Relaxed structures: Ga6P3AsSb2

One point defect at a time was put into Ga6P3AsSb2: As-on-P antisite (site 2 of 3); Sb-on-P antisite (site 3 of 3); Li interstitial. The perfect cell has 24 atoms. Its lattice was held, and the atoms relaxed.

A neutral As-on-P antisite (site 2 of 3) in Ga6P3AsSb2 (Pm), 24-atom cell, relaxed in PBEsol (Quantum ESPRESSO):
24
Lattice="0 8.058 0 -6.9828 -4.029 -0.0054 0.0077 -4.029 9.8558" pbc="T T T"
Ga -3.337 2.018 0.008
Ga -3.337 6.04 0.008
Ga -0.149 0 0.107
Ga -0.151 4.029 0.184
P -3.437 -2.011 2.363
P -3.437 2.011 2.363
As -0.032 0 2.535
P -0.039 4.029 2.537
Ga -4.627 0 3.046
Ga -4.57 4.029 3.034
Ga -1.21 2.057 3.294
Ga -1.21 6.001 3.294
Sb -4.594 -4.029 5.637
Sb -4.61 0 5.656
As -1.224 -2.023 5.766
As -1.224 2.023 5.766
Ga -5.925 -6.033 6.495
Ga -5.925 -2.025 6.495
Ga -2.242 -4.029 6.725
Ga -2.234 0 6.708
Sb -5.815 -6.03 9.084
P -2.306 -4.029 9.084
Sb -5.815 -2.028 9.084
P -2.29 0 9.085

A neutral Sb-on-P antisite (site 3 of 3) in Ga6P3AsSb2 (Pm), 24-atom cell, relaxed in PBEsol (Quantum ESPRESSO):
24
Lattice="0 8.058 0 -6.9828 -4.029 -0.0054 0.0077 -4.029 9.8558" pbc="T T T"
Ga -3.401 -1.884 0.067
Ga -3.401 1.884 0.067
Ga -0.141 0 0.186
Ga -0.018 4.029 0.258
P -3.458 -1.988 2.406
P -3.458 1.988 2.406
P -0.038 0 2.533
P -0.008 4.029 2.563
Ga -4.63 4.029 3.019
Ga -4.641 0 3.106
Ga -1.178 2.028 3.241
Ga -1.178 6.03 3.241
Sb -4.61 -4.029 5.635
As -1.199 -2.054 5.697
Sb -4.641 0 5.676
As -1.199 2.054 5.697
Ga -5.931 -6.025 6.518
Ga -5.931 -2.033 6.518
Ga -2.207 0 6.486
Ga -2.249 -4.029 6.703
Sb -5.824 -6.041 9.101
P -2.278 -4.029 9.083
Sb -5.824 -2.017 9.101
Sb -2.299 0 9.05

A neutral Li interstitial in Ga6P3AsSb2 (Pm), 24-atom cell, relaxed in PBEsol (Quantum ESPRESSO):
25
Lattice="0 8.058 0 -6.9828 -4.029 -0.0054 0.0077 -4.029 9.8558" pbc="T T T"
Ga -3.296 2.095 0.037
Ga -3.27 6.124 0.055
Ga -0.105 0.091 0.227
Ga -0.105 4.099 0.227
Li -5.802 2.095 1.846
P -3.357 -1.934 2.404
P -3.379 2.095 2.405
P -0.005 0.094 2.607
P -0.005 4.096 2.607
Ga -4.536 0.025 3.085
Ga -4.536 4.166 3.085
Ga -1.177 2.095 3.345
Ga -1.189 -1.934 3.371
Sb -4.541 -3.968 5.69
Sb -4.541 0.1 5.69
As -1.166 -1.934 5.827
As -1.201 2.095 5.806
Ga -5.88 -1.934 6.436
Ga -5.875 -5.963 6.573
Ga -2.185 -3.938 6.779
Ga -2.185 0.071 6.779
Sb -5.788 -1.934 9.041
P -2.245 -3.948 9.149
P -2.245 0.08 9.149
Sb -5.755 -5.963 9.17
